Relaxed structures: Ru2GaP

Films of Ru2GaP were cut with (001) or (100) faces. Each has the bulk's composition, and bare surfaces. Indices refer to the conventional cell of the ordered crystal (P21). The in-plane lattice was held at the bulk's, and all atoms relaxed.

The (001) surface of Ru2GaP (P21), 9.7 Å film, relaxed in PBE (VASP):
16
Lattice="4.7797 0 0 0 4.8244 0 0 0 21.5354" pbc="T T F"
Ru 0.592 0.89 6.715
P 2.939 1.471 6.798
Ga 0.596 3.3 7.39
Ru 3.042 4.178 7.781
Ru 2.081 1.826 8.943
Ga 4.606 0.724 9.134
P 2.263 3.917 9.923
Ru 4.405 2.992 10.2
Ru 1.151 0.579 11.336
P 3.292 1.505 11.612
Ga 0.949 3.136 12.401
Ru 3.474 4.238 12.592
Ru 2.514 1.766 13.755
Ga 0.18 0.888 14.145
P 2.617 3.883 14.737
Ru 0.183 3.302 14.82
